Relaxed structures: MnFe3Se4

In MnFe3Se4, every Se atom was replaced by S or Te. Each began in the structure of MnFe3Se4, and the atoms and the lattice relaxed within its symmetry.

MnFe3Se4 (P-42m), spin-polarized, relaxed in r2SCAN (VASP) (doubtful):
{"group": "P-42m", "cell": {"a": 5.711, "c": 5.49}, "sites": [["Fe", "1c", 0, 0, 0.5], ["Fe", "2e", 0, 0.5, 0], ["Mn", "1a", 0, 0, 0], ["Se", "4n", 0.2556, 0.2556, 0.7476]]}

MnFe3Se4 (P-42m), spin-polarized, relaxed in HSE06 (our DFT code) (doubtful):
{"group": "P-42m", "cell": {"a": 5.904, "c": 5.723}, "sites": [["Fe", "1c", 0, 0, 0.5], ["Fe", "2e", 0, 0.5, 0], ["Mn", "1a", 0, 0, 0], ["Se", "4n", 0.2489, 0.2489, 0.7526]]}

MnFe3S4 (P-42m), spin-polarized, relaxed in r2SCAN (VASP):
{"group": "P-42m", "cell": {"a": 5.421, "c": 5.327}, "sites": [["Fe", "1c", 0, 0, 0.5], ["Fe", "2e", 0, 0.5, 0], ["Mn", "1a", 0, 0, 0], ["S", "4n", 0.2495, 0.2495, 0.756]]}

MnFe3S4 (P-42m), spin-polarized, relaxed in HSE06 (our DFT code):
{"group": "P-42m", "cell": {"a": 5.659, "c": 5.537}, "sites": [["Fe", "1c", 0, 0, 0.5], ["Fe", "2e", 0, 0.5, 0], ["Mn", "1a", 0, 0, 0], ["S", "4n", 0.243, 0.243, 0.7597]]}

MnFe3Te4 (P-42m), spin-polarized, relaxed in r2SCAN (VASP):
{"group": "P-42m", "cell": {"a": 6.062, "c": 5.829}, "sites": [["Fe", "1c", 0, 0, 0.5], ["Fe", "2e", 0, 0.5, 0], ["Mn", "1a", 0, 0, 0], ["Te", "4n", 0.2614, 0.2614, 0.7407]]}

MnFe3Te4 (P-42m), spin-polarized, relaxed in HSE06 (our DFT code) (doubtful):
{"group": "P-42m", "cell": {"a": 6.29, "c": 6.05}, "sites": [["Fe", "1c", 0, 0, 0.5], ["Fe", "2e", 0, 0.5, 0], ["Mn", "1a", 0, 0, 0], ["Te", "4n", 0.2555, 0.2555, 0.7452]]}

MnFe3S4 (P-42m), held on the lattice of MnFe3Se4, spin-polarized, relaxed in PBEsol (our DFT code):
{"group": "P-42m", "cell": {"a": 5.33, "c": 5.297}, "sites": [["Fe", "1c", 0, 0, 0.5], ["Fe", "2e", 0, 0.5, 0], ["Mn", "1a", 0, 0, 0], ["S", "4n", 0.2343, 0.2343, 0.7676]]}

MnFe3S4 (P-42m), held on the lattice of MnFe3Se4, spin-polarized, relaxed in r2SCAN (VASP):
{"group": "P-42m", "cell": {"a": 5.616, "c": 5.563}, "sites": [["Fe", "1c", 0, 0, 0.5], ["Fe", "2e", 0, 0.5, 0], ["Mn", "1a", 0, 0, 0], ["S", "4n", 0.2406, 0.2406, 0.765]]}

MnFe3S4 (P-42m), held on the lattice of MnFe3Se4, spin-polarized, relaxed in HSE06 (our DFT code):
{"group": "P-42m", "cell": {"a": 5.903, "c": 5.724}, "sites": [["Fe", "1c", 0, 0, 0.5], ["Fe", "2e", 0, 0.5, 0], ["Mn", "1a", 0, 0, 0], ["S", "4n", 0.2338, 0.2338, 0.7683]]}
